Relaxed structures: Co2FeAl

In Co2FeAl, one Co atom in 16 was replaced by Ti, V or W. All runs used one cell of 32 atoms, in which the atoms and the lattice relaxed.

Ti substituting for Co in Co2FeAl (Fm-3m), 1 in 16, spin-polarized, relaxed in PBEsol (doubtful):
{"group": "F-43m", "cell": {"a": 11.307}, "sites": [["Al", "16e", 0.1254, 0.1254, 0.3746], ["Al", "16e", 0.1305, 0.1305, 0.8695], ["Co", "4b", 0, 0, 0.5], ["Co", "4c", 0.25, 0.25, 0.25], ["Co", "4d", 0.25, 0.25, 0.75], ["Co", "24f", 0, 0, 0.2503], ["Co", "24g", 0.0006, 0.25, 0.25], ["Fe", "16e", 0.1239, 0.1239, 0.6239], ["Fe", "16e", 0.1256, 0.1256, 0.1256], ["Ti", "4a", 0, 0, 0]]}

Ti substituting for Co in Co2FeAl (Fm-3m), 1 in 16, spin-polarized, relaxed in r2SCAN (doubtful):
{"group": "F-43m", "cell": {"a": 11.417}, "sites": [["Al", "16e", 0.1244, 0.1244, 0.3756], ["Al", "16e", 0.1313, 0.1313, 0.8687], ["Co", "4b", 0, 0, 0.5], ["Co", "4c", 0.25, 0.25, 0.25], ["Co", "4d", 0.25, 0.25, 0.75], ["Co", "24f", 0, 0, 0.2463], ["Co", "24g", 0.0009, 0.25, 0.25], ["Fe", "16e", 0.1241, 0.1241, 0.6241], ["Fe", "16e", 0.1286, 0.1286, 0.1286], ["Ti", "4a", 0, 0, 0]]}

V substituting for Co in Co2FeAl (Fm-3m), 1 in 16, spin-polarized, relaxed in PBEsol (doubtful):
{"group": "F-43m", "cell": {"a": 11.282}, "sites": [["Al", "16e", 0.1253, 0.1253, 0.3747], ["Al", "16e", 0.1292, 0.1292, 0.8708], ["Co", "4b", 0, 0, 0.5], ["Co", "4c", 0.25, 0.25, 0.25], ["Co", "4d", 0.25, 0.25, 0.75], ["Co", "24f", 0, 0, 0.2501], ["Co", "24g", 0.0009, 0.25, 0.25], ["Fe", "16e", 0.1242, 0.1242, 0.6242], ["Fe", "16e", 0.1244, 0.1244, 0.1244], ["V", "4a", 0, 0, 0]]}

V substituting for Co in Co2FeAl (Fm-3m), 1 in 16, spin-polarized, relaxed in r2SCAN (doubtful):
{"group": "F-43m", "cell": {"a": 11.368}, "sites": [["Al", "16e", 0.125, 0.125, 0.375], ["Al", "16e", 0.1294, 0.1294, 0.8706], ["Co", "4b", 0, 0, 0.5], ["Co", "4c", 0.25, 0.25, 0.25], ["Co", "4d", 0.25, 0.25, 0.75], ["Co", "24f", 0, 0, 0.2501], ["Co", "24g", 0.0008, 0.25, 0.25], ["Fe", "16e", 0.1243, 0.1243, 0.6243], ["Fe", "16e", 0.126, 0.126, 0.126], ["V", "4a", 0, 0, 0]]}

W substituting for Co in Co2FeAl (Fm-3m), 1 in 16, spin-polarized, relaxed in PBEsol:
{"group": "F-43m", "cell": {"a": 11.317}, "sites": [["Al", "16e", 0.1249, 0.1249, 0.3751], ["Al", "16e", 0.1308, 0.1308, 0.8692], ["Co", "4b", 0, 0, 0.5], ["Co", "4c", 0.25, 0.25, 0.25], ["Co", "4d", 0.25, 0.25, 0.75], ["Co", "24f", 0, 0, 0.2499], ["Co", "24g", 0.0012, 0.25, 0.25], ["Fe", "16e", 0.124, 0.124, 0.624], ["Fe", "16e", 0.1264, 0.1264, 0.1264], ["W", "4a", 0, 0, 0]]}

W substituting for Co in Co2FeAl (Fm-3m), 1 in 16, spin-polarized, relaxed in r2SCAN:
{"group": "F-43m", "cell": {"a": 11.393}, "sites": [["Al", "16e", 0.1249, 0.1249, 0.3751], ["Al", "16e", 0.1308, 0.1308, 0.8692], ["Co", "4b", 0, 0, 0.5], ["Co", "4c", 0.25, 0.25, 0.25], ["Co", "4d", 0.25, 0.25, 0.75], ["Co", "24f", 0, 0, 0.2499], ["Co", "24g", 0.001, 0.25, 0.25], ["Fe", "16e", 0.1241, 0.1241, 0.6241], ["Fe", "16e", 0.127, 0.127, 0.127], ["W", "4a", 0, 0, 0]]}
